Relaxed structures: Hf4TiS4Se6

One point defect at a time was put into Hf4TiS4Se6: S vacancy (site 1 of 4); Se vacancy (site 2 of 6); Se interstitial. The perfect cell has 45 atoms. Its lattice was held, and the atoms relaxed.

Hf4TiS4Se6 (P3m1), relaxed in r2SCAN+D3(BJ):
{"group": "P3m1", "cell": {"a": 3.664, "c": 30.214}, "sites": [["Hf", "1a", 0, 0, 0.0039], ["Hf", "1a", 0, 0, 0.4011], ["Hf", "1a", 0, 0, 0.6017], ["Hf", "1a", 0, 0, 0.7944], ["S", "1b", "1/3", "2/3", 0.0502], ["S", "1b", "1/3", "2/3", 0.6487], ["S", "1c", "2/3", "1/3", 0.5547], ["S", "1c", "2/3", "1/3", 0.7482], ["Se", "1b", "1/3", "2/3", 0.2475], ["Se", "1b", "1/3", "2/3", 0.4538], ["Se", "1b", "1/3", "2/3", 0.8479], ["Se", "1c", "2/3", "1/3", 0.1503], ["Se", "1c", "2/3", "1/3", 0.3483], ["Se", "1c", "2/3", "1/3", 0.9505], ["Ti", "1a", 0, 0, 0.1989]]}

Hf4TiS4Se6 (P3m1), relaxed in rVV10:
{"group": "P3m1", "cell": {"a": 3.704, "c": 30.205}, "sites": [["Hf", "1a", 0, 0, 0.2062], ["Hf", "1a", 0, 0, 0.3979], ["Hf", "1a", 0, 0, 0.5983], ["Hf", "1a", 0, 0, 0.9963], ["S", "1b", "1/3", "2/3", 0.3503], ["S", "1b", "1/3", "2/3", 0.9496], ["S", "1c", "2/3", "1/3", 0.2529], ["S", "1c", "2/3", "1/3", 0.4456], ["Se", "1b", "1/3", "2/3", 0.1515], ["Se", "1b", "1/3", "2/3", 0.5445], ["Se", "1b", "1/3", "2/3", 0.7516], ["Se", "1c", "2/3", "1/3", 0.051], ["Se", "1c", "2/3", "1/3", 0.6522], ["Se", "1c", "2/3", "1/3", 0.8509], ["Ti", "1a", 0, 0, 0.8012]]}

A neutral S vacancy (site 1 of 4) in Hf4TiS4Se6 (P3m1), 45-atom cell, relaxed in r2SCAN+D3(BJ):
{"group": "P31m", "cell": {"a": 6.346, "c": 30.214}, "sites": [["Hf", "3c", 0, 0.3333, 0.3981], ["Hf", "3c", 0, 0.3333, 0.5993], ["Hf", "3c", 0, 0.3336, 0.2049], ["Hf", "3c", 0, 0.3817, 0.998], ["S", "1a", 0, 0, 0.351], ["S", "2b", "1/3", "2/3", 0.351], ["S", "2b", "1/3", "2/3", 0.9476], ["S", "3c", 0, "2/3", 0.4451], ["S", "3c", 0, 0.6667, 0.251], ["Se", "1a", 0, 0, 0.1514], ["Se", "1a", 0, 0, 0.5465], ["Se", "1a", 0, 0, 0.7533], ["Se", "2b", "1/3", "2/3", 0.151], ["Se", "2b", "1/3", "2/3", 0.5465], ["Se", "2b", "1/3", "2/3", 0.7535], ["Se", "3c", 0, 0.6667, 0.6521], ["Se", "3c", 0, 0.6681, 0.8509], ["Se", "3c", 0, 0.6935, 0.0485], ["Ti", "3c", 0, 0.3333, 0.8018]]}

A neutral S vacancy (site 1 of 4) in Hf4TiS4Se6 (P3m1), 45-atom cell, relaxed in rVV10:
{"group": "P31m", "cell": {"a": 6.415, "c": 30.205}, "sites": [["Hf", "3c", 0, 0.6186, 0.0018], ["Hf", "3c", 0, 0.6663, 0.7944], ["Hf", "3c", 0, 0.6667, 0.4013], ["Hf", "3c", 0, 0.6667, 0.6022], ["S", "1a", 0, 0, 0.6499], ["S", "2b", "1/3", "2/3", 0.0529], ["S", "2b", "1/3", "2/3", 0.6499], ["S", "3c", 0, 0.3333, 0.7479], ["S", "3c", 0, 0.3333, 0.5545], ["Se", "1a", 0, 0, 0.2477], ["Se", "1a", 0, 0, 0.4551], ["Se", "1a", 0, 0, 0.8491], ["Se", "2b", "1/3", "2/3", 0.2475], ["Se", "2b", "1/3", "2/3", 0.4551], ["Se", "2b", "1/3", "2/3", 0.8495], ["Se", "3c", 0, 0.3072, 0.95], ["Se", "3c", 0, 0.3314, 0.1481], ["Se", "3c", 0, 0.3333, 0.3474], ["Ti", "3c", 0, 0.6667, 0.1982]]}

A neutral Se vacancy (site 2 of 6) in Hf4TiS4Se6 (P3m1), 45-atom cell, relaxed in r2SCAN+D3(BJ):
{"group": "P31m", "cell": {"a": 6.346, "c": 30.214}, "sites": [["Hf", "3c", 0, 0.6206, 0.5965], ["Hf", "3c", 0, 0.6664, 0.3984], ["Hf", "3c", 0, "2/3", 0.2057], ["Hf", "3c", 0, "2/3", 0.996], ["S", "1a", 0, 0, 0.252], ["S", "1a", 0, 0, 0.4456], ["S", "2b", "1/3", "2/3", 0.252], ["S", "2b", "1/3", "2/3", 0.4459], ["S", "3c", 0, 0.3333, 0.3516], ["S", "3c", 0, 0.3333, 0.9498], ["Se", "1a", 0, 0, 0.0495], ["Se", "1a", 0, 0, 0.8496], ["Se", "2b", "1/3", "2/3", 0.0495], ["Se", "2b", "1/3", "2/3", 0.6536], ["Se", "2b", "1/3", "2/3", 0.8496], ["Se", "3c", 0, 0.3073, 0.5465], ["Se", "3c", 0, 0.3324, 0.7522], ["Se", "3c", 0, 0.3333, 0.1522], ["Ti", "3c", 0, 0.6666, 0.8012]]}

A neutral Se vacancy (site 2 of 6) in Hf4TiS4Se6 (P3m1), 45-atom cell, relaxed in rVV10:
{"group": "P31m", "cell": {"a": 6.415, "c": 30.205}, "sites": [["Hf", "3c", 0, "1/3", 0.0039], ["Hf", "3c", 0, "1/3", 0.7938], ["Hf", "3c", 0, 0.3337, 0.602], ["Hf", "3c", 0, 0.3789, 0.4037], ["S", "1a", 0, 0, 0.5542], ["S", "1a", 0, 0, 0.747], ["S", "2b", "1/3", "2/3", 0.5538], ["S", "2b", "1/3", "2/3", 0.747], ["S", "3c", 0, 0.6667, 0.0506], ["S", "3c", 0, 0.6667, 0.6494], ["Se", "1a", 0, 0, 0.1493], ["Se", "1a", 0, 0, 0.9492], ["Se", "2b", "1/3", "2/3", 0.1494], ["Se", "2b", "1/3", "2/3", 0.3456], ["Se", "2b", "1/3", "2/3", 0.9492], ["Se", "3c", 0, 0.6667, 0.8484], ["Se", "3c", 0, 0.6679, 0.2487], ["Se", "3c", 0, 0.6919, 0.455], ["Ti", "3c", 0, 0.3335, 0.1986]]}

A neutral Se interstitial in Hf4TiS4Se6 (P3m1), 45-atom cell, relaxed in r2SCAN+D3(BJ):
46
Lattice="5.4958 -3.173 0 5.4958 3.173 0 0 0 30.2137" pbc="T T T"
Hf 3.62 -0.165 0.288
Hf 7.283 -0.167 0.288
Hf 5.453 3.006 0.288
S 5.452 -1.222 1.681
S 3.62 1.952 1.68
S 7.285 1.951 1.681
Se 7.288 -2.127 4.594
Se 5.456 1.046 4.594
Se 9.12 1.046 4.594
Ti 3.619 -0.029 6.055
Ti 7.283 -0.029 6.055
Ti 5.451 3.144 6.055
Se 5.456 -1.064 7.517
Se 9.12 -1.064 7.517
Se 7.288 2.109 7.517
Se 3.628 -1.987 10.454
Se 7.292 -1.987 10.454
Se 5.46 1.186 10.454
Hf 5.459 -3.043 12.044
Hf 3.628 0.13 12.044
Hf 7.291 0.13 12.044
Se 1.796 -0.925 13.632
Se 5.46 -0.925 13.632
Se 9.124 -0.925 13.632
S 3.628 -1.825 16.571
S 7.291 -1.82 16.569
S 5.461 1.352 16.569
Hf 5.459 -2.876 17.99
Hf 3.629 0.295 17.983
Hf 7.29 0.294 17.985
S 1.792 -0.752 19.395
S 5.463 -0.755 19.405
S 9.125 -0.773 19.404
Se 8.022 0.844 22.287
S 4.725 -2.265 22.404
S 5.383 0.816 22.919
S 1.861 0.81 22.952
Hf 3.629 -0.539 24.016
Hf 5.534 2.772 24.416
Hf 7.196 -0.421 24.475
Se 3.633 1.739 25.833
Se 5.328 -1.394 25.928
Se 7.397 1.793 25.907
Se 1.789 0.889 28.889
Se 5.452 0.89 28.889
Se 9.116 0.887 28.895

A neutral Se interstitial in Hf4TiS4Se6 (P3m1), 45-atom cell, relaxed in rVV10:
46
Lattice="5.5559 -3.2077 0 5.5559 3.2077 0 0 0 30.2046" pbc="T T T"
Hf 3.653 -0.16 0.291
Hf 7.355 -0.161 0.289
Hf 5.507 3.046 0.289
S 5.505 -1.228 1.696
S 3.653 1.98 1.695
S 7.358 1.979 1.696
Se 7.365 -2.151 4.562
Se 5.513 1.057 4.562
Se 9.217 1.057 4.562
Ti 3.662 -0.001 6.053
Ti 7.366 -0.001 6.053
Ti 11.07 -0.001 6.053
Se 5.514 -1.075 7.545
Se 9.218 -1.075 7.545
Se 7.366 2.132 7.545
Se 3.672 -2.02 10.432
Se 7.376 -2.02 10.432
Se 5.524 1.188 10.432
Hf 5.524 -3.088 12.054
Hf 3.672 0.12 12.054
Hf 7.376 0.12 12.054
Se 1.82 -0.946 13.674
Se 5.524 -0.946 13.674
Se 9.228 -0.946 13.674
S 7.382 -1.86 16.549
S 5.532 1.347 16.549
S 3.68 -1.866 16.552
Hf 5.53 -2.929 17.99
Hf 3.681 0.278 17.981
Hf 7.381 0.275 17.979
S 1.823 -0.779 19.406
S 5.536 -0.782 19.419
S 9.236 -0.804 19.42
Se 8.089 0.86 22.24
S 4.774 -2.274 22.36
S 1.883 0.838 22.916
S 5.421 0.843 22.878
Hf 3.662 -0.539 23.988
Hf 5.587 2.81 24.397
Hf 7.271 -0.42 24.471
Se 5.376 -1.393 25.942
Se 3.669 1.778 25.857
Se 7.468 1.832 25.92
Se 1.802 0.905 28.847
Se 5.505 0.906 28.847
Se 9.208 0.903 28.853
